Relaxed structures: NiHfF6

In NiHfF6, every Ni atom was replaced by Cr, Mn or Zn. Each began in the structure of NiHfF6, and the atoms and the lattice relaxed within its symmetry.

NiHfF6 (Fm-3m), spin-polarized, relaxed in PBE (Quantum ESPRESSO):
{"group": "Fm-3m", "cell": {"a": 8.051}, "sites": [["F", "24e", 0, 0, 0.2494], ["Hf", "4a", 0, 0, 0], ["Ni", "4b", 0, 0, 0.5]]}

MnHfF6 (Fm-3m), spin-polarized, relaxed in PBE (Quantum ESPRESSO):
{"group": "Fm-3m", "cell": {"a": 8.281}, "sites": [["F", "24e", 0, 0, 0.243], ["Hf", "4a", 0, 0, 0], ["Mn", "4b", 0, 0, 0.5]]}

ZnHfF6 (Fm-3m), held on the lattice of NiHfF6, relaxed in PBE (Quantum ESPRESSO):
{"group": "Fm-3m", "cell": {"a": 8.051}, "sites": [["F", "24e", 0, 0, 0.2483], ["Hf", "4a", 0, 0, 0], ["Zn", "4b", 0, 0, 0.5]]}
